Relaxed structures: TiS

In TiS, a fraction x of the Ti atoms was replaced by Hf. Every composition used one cell of 12 atoms with 6 of these sites, and the atoms and the lattice relaxed.

TiS (P-6m2), relaxed in mBEEF (VASP):
{"group": "P-6m2", "cell": {"a": 3.263, "c": 3.201}, "sites": [["S", "1d", "1/3", "2/3", 0.5], ["Ti", "1a", 0, 0, 0]]}

HfTi2S3 (P-62c), relaxed in PBEsol (our DFT code):
{"group": "P-62c", "cell": {"a": 5.68, "c": 6.523}, "sites": [["Hf", "2c", "1/3", "2/3", 0.25], ["S", "6g", 0, 0.3271, 0], ["Ti", "2b", 0, 0, 0.25], ["Ti", "2d", "1/3", "2/3", 0.75]]}

HfTi2S3 (P-62c), relaxed in mBEEF (VASP):
{"group": "P-62c", "cell": {"a": 5.736, "c": 6.543}, "sites": [["Hf", "2c", "1/3", "2/3", 0.25], ["S", "6g", 0, 0.3292, 0], ["Ti", "2b", 0, 0, 0.25], ["Ti", "2d", "1/3", "2/3", 0.75]]}

HfTi2S3 (P-62c), relaxed in HSE06 (our DFT code):
{"group": "P-62c", "cell": {"a": 5.718, "c": 6.548}, "sites": [["Hf", "2c", "1/3", "2/3", 0.25], ["S", "6g", 0, 0.3272, 0], ["Ti", "2b", 0, 0, 0.25], ["Ti", "2d", "1/3", "2/3", 0.75]]}

Hf2TiS3 (P-62c), relaxed in PBEsol (our DFT code):
{"group": "P-62c", "cell": {"a": 5.758, "c": 6.672}, "sites": [["Hf", "2b", 0, 0, 0.25], ["Hf", "2d", "1/3", "2/3", 0.75], ["S", "6g", 0, 0.3376, 0], ["Ti", "2c", "1/3", "2/3", 0.25]]}

Hf2TiS3 (P-62c), relaxed in mBEEF (VASP):
{"group": "P-62c", "cell": {"a": 5.794, "c": 6.679}, "sites": [["Hf", "2b", 0, 0, 0.25], ["Hf", "2d", "1/3", "2/3", 0.75], ["S", "6g", 0, 0.3361, 0], ["Ti", "2c", "1/3", "2/3", 0.25]]}

Hf2TiS3 (P-62c), relaxed in HSE06 (our DFT code):
{"group": "P-62c", "cell": {"a": 5.802, "c": 6.707}, "sites": [["Hf", "2b", 0, 0, 0.25], ["Hf", "2d", "1/3", "2/3", 0.75], ["S", "6g", 0, 0.3373, 0], ["Ti", "2c", "1/3", "2/3", 0.25]]}

Hf5TiS6 (P-62m), relaxed in PBEsol (our DFT code):
{"group": "P-62m", "cell": {"a": 5.789, "c": 6.74}, "sites": [["Hf", "1a", 0, 0, 0], ["Hf", "2c", "1/3", "2/3", 0], ["Hf", "2d", "1/3", "2/3", 0.5], ["S", "6i", 0, 0.3287, 0.2539], ["Ti", "1b", 0, 0, 0.5]]}

Hf5TiS6 (P-62m), relaxed in mBEEF (VASP):
{"group": "P-62m", "cell": {"a": 5.815, "c": 6.74}, "sites": [["Hf", "1a", 0, 0, 0], ["Hf", "2c", "1/3", "2/3", 0], ["Hf", "2d", "1/3", "2/3", 0.5], ["S", "6i", 0, 0.3304, 0.2529], ["Ti", "1b", 0, 0, 0.5]]}

Hf5TiS6 (P-62m), relaxed in HSE06 (our DFT code):
{"group": "P-62m", "cell": {"a": 5.835, "c": 6.78}, "sites": [["Hf", "1a", 0, 0, 0], ["Hf", "2c", "1/3", "2/3", 0], ["Hf", "2d", "1/3", "2/3", 0.5], ["S", "6i", 0, 0.3291, 0.254], ["Ti", "1b", 0, 0, 0.5]]}
